Orthorhombic TaVCr2Co2 from first principles

The starting structure is that of TaCrCo (Amm2), with the Ta on one of its sites replaced by V.

VASP relaxed the atoms and the lattice in PBE, with PBE PAW potentials (V_pv, Cr_pv, Co, Ta_pv), a 520 eV cutoff, Gaussian smearing of 0.1 eV and 3×7×7 k-points along the computed cell's own vectors. The spins are collinear and spin–orbit coupling is left out, so no moment has an orbital part. An atom's moment is the part within a sphere round it, so the atoms' moments needn't add up to the cell's.

Computing times, on virtual CPUs of a shared Intel Xeon server
Method | k-points | Work | Runs | Total CPU time
PBE (VASP) | 3×7×7 | 1 cell of 12 atoms, relaxed | 7 | 16 h
A total includes any relaxation, mostly from another method's geometry, and further runs for band edges, spin states, other properties or references, whose cells and meshes can differ.

The PBE formation energy is against the pure elements, each relaxed by the same method, and has no fitted corrections. In a test on known compounds, such values lay typically 0.05 eV per atom from measured enthalpies, and over 0.18 in one case of ten. It doesn't show whether the crystal is stable against other compounds.

Property | Method and value
Net spin moment of the 12-atom cell | PBE gives 0.00 μB
Formation energy | PBE gives −0.112 eV/atom
Volume | PBE gives 12.58 Å³ per atom

In PBE the state given has no atom with a moment of 0.1 μB or more, and no gap or one of under 0.1 eV. Its spins started with sizes of 2.5 μB on V, 3 μB on Cr and 2.5 μB on Co. The crystal was first relaxed from a start with parallel spins, and two other patterns of signs were then tried at that geometry. Both ended with much the same moments as the first. An order that wasn't tried may lie lower. The relaxation kept the symmetry of the atoms and their starting spins. Any distortions of under 0.02 Å were then averaged out.

The crystal is orthorhombic, Amm2 (No. 38), with a = 7.905 Å, b = 4.739 Å, c = 8.058 Å. These and the sites are of the conventional cell, and the computed one has 12 atoms.

Element | Site | Position | Spin moment in PBE (μB)
V | 4c | 0.1822, 0, 0.3368 | 0.00
Cr | 2b | 1/2, 0, 0.1691 | 0.00
Cr | 4d | 0, 0.2542, 0.0868 | 0.00
Cr | 2a | 0, 0, 0.8305 | 0.00
Co | 4c | 0.2562, 0, 0.0004 | 0.00
Co | 4e | 1/2, 0.2454, 0.4086 | 0.00
Ta | 4c | 0.3121, 0, 0.6678 | 0.00